Computed properties of Hf2WS3Te3 (P3m1)

This crystal was derived from Hf2NbS3Te3 (P3m1; itself made from HfS2 by substitution) by replacing Nb by W.

rVV10: plane-wave DFT (our DFT code), gave the structure
HSE06: hybrid DFT (VASP), at the rVV10 geometry
r2SCAN+rVV10: meta-GGA DFT (our DFT code), relaxed for itself

Computing times, on virtual CPUs of a shared AMD EPYC server
Method | k-points | One run
rVV10 (our DFT code) | 9×9×2 | 59 s on 1 CPU
r2SCAN+rVV10 (our DFT code) | 9×9×2 | 53 s on 1 CPU
HSE06 (VASP) | 8×8×2 | not given
One run is the wall time to compute the 9-atom cell from scratch, at fixed geometry with those k-points, plus any analysis of its bands, orbitals and charges, which differs between methods. HSE06 (VASP) takes its exact exchange from every second k-point along each axis.

A machine-learned potential finds that this structure, once disturbed, distorts and gains at least 52 meV per atom. The formation energy's elemental references include the S8 molecule. HSE06 tends to make a metal's bands too wide and its moments too large, so a GGA is often nearer to measurement. The density of states is a broadened average over interpolated bands, and can be 20% or more from the value at the Fermi level itself. The geometry comes from the rVV10 functional, which tends to make lattice constants too large, by up to about 3%.

Trigonal, P3m1 (No. 156), with a = 3.695 Å, c = 19.112 Å
S 1b (1/3, 2/3, 0.0800), 1b (1/3, 2/3, 0.4072), 1c (2/3, 1/3, 0.9280)
W 1a (0, 0, 0.3414)
Te 1c (2/3, 1/3, 0.2443), 1c (2/3, 1/3, 0.5645), 1b (1/3, 2/3, 0.7656)
Hf 1a (0, 0, 0.0038), 1a (0, 0, 0.6651)

At 0 K, rVV10 finds no imaginary vibration at the zone centre.

Property | Method and value
Formation energy (eV/atom) | rVV10 gives −0.816, r2SCAN+rVV10 gives −0.960
Volume per atom (Å³) | rVV10 gives 25.11, r2SCAN+rVV10 gives 24.53
Bulk modulus (GPa) | rVV10 gives 35, r2SCAN+rVV10 gives 34
Density of states at E_F (states/eV per atom) | rVV10 gives 0.32, HSE06 gives 0.17, r2SCAN+rVV10 gives 0.25
Shear modulus (GPa) | rVV10 gives 22, r2SCAN+rVV10 gives 23

It has no band gap in rVV10, and the states at the Fermi level are mainly Hf d, Te p and W d. It has none in HSE06 either.